Relaxed structures: MgSiN2

The amount of O in MgSiN2 was varied, by putting it in place of one N atom (site 1 of 2) in cells of 32 and 16 atoms. In each cell the atoms and the lattice relaxed.

O substituting for N (site 1 of 2) in MgSiN2 (Pna21), 6.25% O, relaxed in PBE (VASP):
32
Lattice="-5.3297 -0.0011 -5.0549 5.3346 -0.0019 -5.0601 0.003 -6.5275 -5.0595" pbc="T T T"
N 0.269 -5.91 -13.423
Mg -0.472 -4.089 -12.686
N -3.249 -5.508 -10.552
N 2.077 -5.497 -10.589
N -0.583 -4.29 -10.552
Mg 0.452 -2.461 -10.177
Si 0.381 -5.711 -10.11
Si -2.287 -4.083 -10.118
Si 3.045 -4.085 -10.126
N 0.251 -5.906 -8.363
N -2.4 -3.863 -8.369
N 2.919 -3.882 -8.385
N 0.595 -2.248 -8.041
O -2.038 -1.066 -8.048
Mg -3.1 -5.707 -7.657
Mg 2.203 -5.708 -7.636
Mg -0.449 -4.062 -7.64
Si -3.084 -2.489 -7.571
Si 2.308 -2.454 -7.594
Si -0.297 -0.813 -7.568
N 2.414 -2.658 -5.852
N -2.912 -2.63 -5.841
N -0.255 -0.628 -5.833
N -0.583 -4.28 -5.509
Mg 3.1 -0.798 -5.182
Si 0.372 -5.703 -5.059
Mg 0.469 -2.468 -5.102
Mg -2.212 -0.794 -5.088
N 0.565 -2.256 -2.965
N -2.077 -1.015 -2.965
Si -0.371 -0.812 -2.517
N -0.259 -0.612 -0.772

O substituting for N (site 1 of 2) in MgSiN2 (Pna21), 12.5% O, spin-polarized, relaxed in PBE (VASP):
16
Lattice="-0.0502 -0.0624 5.0262 5.5235 0.1551 -0.0515 0.1902 6.4699 -0.0796" pbc="T T T"
Si 0.435 0.814 -0.008
Si 3.176 2.464 -0.018
N 0.457 0.602 1.737
N 3.058 2.655 1.727
O 3.875 5.938 1.733
N 0.544 4.102 2.027
Mg 2.35 0.81 2.429
Mg 5.01 2.504 2.398
Si 5.415 5.849 2.362
Si 2.242 3.981 2.521
N 5.391 5.964 4.109
N 2.471 3.843 4.266
N 2.105 1.004 4.529
N 4.859 2.288 4.55
Mg 3.381 5.683 4.813
Mg 0.487 3.938 4.933
